Relaxed structures: ZrPdAg

One point defect at a time was put into ZrPdAg: Pd-on-Zr antisite; Zr-on-Pd antisite; Ag-on-Pd antisite. The perfect cell has 36 atoms. Its lattice was held, and the atoms relaxed.

A neutral Pd-on-Zr antisite in ZrPdAg (P63/mmc), 36-atom cell, relaxed in r2SCAN (doubtful: the cell's symmetry or starting geometry may have kept it from a lower structure):
{"group": "P-62m", "cell": {"a": 8.223, "c": 11.112}, "sites": [["Ag", "6i", 0, 0.3307, 0.3761], ["Ag", "6i", 0, 0.3336, 0.1258], ["Pd", "1b", 0, 0, 0.5], ["Pd", "2e", 0, 0, 0.2512], ["Pd", "3f", 0, 0.6673, 0], ["Pd", "3g", 0, 0.6722, 0.5], ["Pd", "4h", "1/3", "2/3", 0.2512], ["Zr", "1a", 0, 0, 0], ["Zr", "2c", "1/3", "2/3", 0], ["Zr", "2d", "1/3", "2/3", 0.5], ["Zr", "6i", 0, 0.6644, 0.2494]]}

A neutral Pd-on-Zr antisite in ZrPdAg (P63/mmc), 36-atom cell, relaxed in PBEsol (doubtful: the cell's symmetry or starting geometry may have kept it from a lower structure):
{"group": "P-62m", "cell": {"a": 8.175, "c": 10.941}, "sites": [["Ag", "6i", 0, 0.6658, 0.3745], ["Ag", "6i", 0, 0.6684, 0.1241], ["Pd", "1a", 0, 0, 0], ["Pd", "2e", 0, 0, 0.2489], ["Pd", "3f", 0, 0.3278, 0], ["Pd", "3g", 0, 0.3323, 0.5], ["Pd", "4h", "1/3", "2/3", 0.2488], ["Zr", "1b", 0, 0, 0.5], ["Zr", "2c", "1/3", "2/3", 0], ["Zr", "2d", "1/3", "2/3", 0.5], ["Zr", "6i", 0, 0.3349, 0.2506]]}

A neutral Zr-on-Pd antisite in ZrPdAg (P63/mmc), 36-atom cell, relaxed in r2SCAN (doubtful: the cell's symmetry or starting geometry may have kept it from a lower structure):
{"group": "P-62m", "cell": {"a": 8.223, "c": 11.112}, "sites": [["Ag", "6i", 0, 0.3244, 0.3733], ["Ag", "6i", 0, 0.3403, 0.124], ["Pd", "1a", 0, 0, 0], ["Pd", "2c", "1/3", "2/3", 0], ["Pd", "2d", "1/3", "2/3", 0.5], ["Pd", "6i", 0, 0.6698, 0.2533], ["Zr", "1b", 0, 0, 0.5], ["Zr", "2e", 0, 0, 0.2341], ["Zr", "3f", 0, 0.6684, 0], ["Zr", "3g", 0, 0.6417, 0.5], ["Zr", "4h", "1/3", "2/3", 0.2483]]}

A neutral Zr-on-Pd antisite in ZrPdAg (P63/mmc), 36-atom cell, relaxed in PBEsol (doubtful: the cell's symmetry or starting geometry may have kept it from a lower structure):
{"group": "P-62m", "cell": {"a": 8.175, "c": 10.941}, "sites": [["Ag", "6i", 0, 0.6596, 0.376], ["Ag", "6i", 0, 0.6743, 0.1266], ["Pd", "1b", 0, 0, 0.5], ["Pd", "2c", "1/3", "2/3", 0], ["Pd", "2d", "1/3", "2/3", 0.5], ["Pd", "6i", 0, 0.3303, 0.247], ["Zr", "1a", 0, 0, 0], ["Zr", "2e", 0, 0, 0.2646], ["Zr", "3f", 0, 0.3552, 0], ["Zr", "3g", 0, 0.3315, 0.5], ["Zr", "4h", "1/3", "2/3", 0.2517]]}

A neutral Ag-on-Pd antisite in ZrPdAg (P63/mmc), 36-atom cell, relaxed in r2SCAN (doubtful: the cell's symmetry or starting geometry may have kept it from a lower structure):
{"group": "P-62m", "cell": {"a": 8.223, "c": 11.112}, "sites": [["Ag", "1b", 0, 0, 0.5], ["Ag", "6i", 0, 0.3285, 0.3745], ["Ag", "6i", 0, 0.3358, 0.1247], ["Pd", "1a", 0, 0, 0], ["Pd", "2c", "1/3", "2/3", 0], ["Pd", "2d", "1/3", "2/3", 0.5], ["Pd", "6i", 0, 0.6671, 0.2503], ["Zr", "2e", 0, 0, 0.2399], ["Zr", "3f", 0, 0.667, 0], ["Zr", "3g", 0, 0.6574, 0.5], ["Zr", "4h", "1/3", "2/3", 0.2502]]}

A neutral Ag-on-Pd antisite in ZrPdAg (P63/mmc), 36-atom cell, relaxed in PBEsol (doubtful: the cell's symmetry or starting geometry may have kept it from a lower structure):
{"group": "P-62m", "cell": {"a": 8.175, "c": 10.941}, "sites": [["Ag", "1a", 0, 0, 0], ["Ag", "6i", 0, 0.6644, 0.3753], ["Ag", "6i", 0, 0.6707, 0.1255], ["Pd", "1b", 0, 0, 0.5], ["Pd", "2c", "1/3", "2/3", 0], ["Pd", "2d", "1/3", "2/3", 0.5], ["Pd", "6i", 0, 0.3329, 0.2497], ["Zr", "2e", 0, 0, 0.2597], ["Zr", "3f", 0, 0.3413, 0], ["Zr", "3g", 0, 0.3332, 0.5], ["Zr", "4h", "1/3", "2/3", 0.2498]]}
